Crystal record: Mg2GeS4 (P-3m1)

Mg2GeS4 was modelled from Mg2SiO4 (P-3m1) by replacing O by S, then replacing Si by Ge.

Method
We optimised the atoms and lattice with plane-wave r2SCAN in VASP, keeping the symmetry. We then ran the hybrid HSE06 (VASP) on the result. For comparison we relaxed it with PBEsol (VASP).

Computing times, on virtual CPUs of a shared Intel Xeon server
Method | k-points | One run
r2SCAN (VASP) | 4×4×4 | not given
PBEsol (VASP) | 4×4×4 | not given
GLLB-SC (GPAW) | 4×4×4 | 2.4 min on 2 CPUs
TASK (GPAW) | 4×4×4 | 3.4 min on 2 CPUs
DD-RSH-CAM (VASP) | 2×2×2 | not given
HSE06 (VASP) | 3×3×3 | not given
One run is the wall time to compute the 14-atom cell from scratch, at fixed geometry with those k-points, plus any analysis of its bands, orbitals and charges, which differs between methods. One run of DD-RSH-CAM (VASP) leaves out the run for its permittivity. Semilocal runs correct the energies, forces and stresses of HSE06 (VASP) for a coarse k-mesh, and a single run's time leaves them out.

The formation energy's elemental references include the S8 molecule. The HSE06 k-mesh is coarse, which can put its gap about 0.05 eV off.

Structure
The crystal is trigonal (P-3m1). Its primitive cell in fractional coordinates:
a, b, c = 7.397, 7.397, 6.04 Å; α, β, γ = 90°, 90°, 120°
S 0.3333 0.6667 0.7238
S 0.6667 0.3333 0.2762
S 0.1754 0.8246 0.2448
S 0.8246 0.1754 0.7552
S 0.1754 0.3508 0.2448
S 0.8246 0.6492 0.7552
S 0.6492 0.8246 0.2448
S 0.3508 0.1754 0.7552
Mg 0 0 0
Mg 0.5 0 0.5
Mg 0 0.5 0.5
Mg 0.5 0.5 0.5
Ge 0.3333 0.6667 0.0855
Ge 0.6667 0.3333 0.9145

Stability
At 0 K, PBEsol finds no imaginary vibration at the zone centre.

Properties
Property | Method and value
Band gap (eV) | r2SCAN gives 2.21, HSE06 gives 2.85, PBEsol gives 1.66
Formation energy (eV/atom) | r2SCAN gives −1.149, PBEsol gives −1.000
Volume per atom (Å³) | r2SCAN gives 20.44, PBEsol gives 20.22
Mean static permittivity | PBEsol gives 10.8
Bulk modulus (GPa) | r2SCAN gives 57, PBEsol gives 55
Harmonic-mean electron mass (m_e) | r2SCAN gives 0.302, HSE06 gives 0.280, PBEsol gives 0.263

In r2SCAN the gap is nearly direct; the valence edge is mainly S p; the conduction edge is mainly Ge s, S p and S s. TASK in the program GPAW disagrees on the harmonic-mean electron mass, giving 0.517 m_e.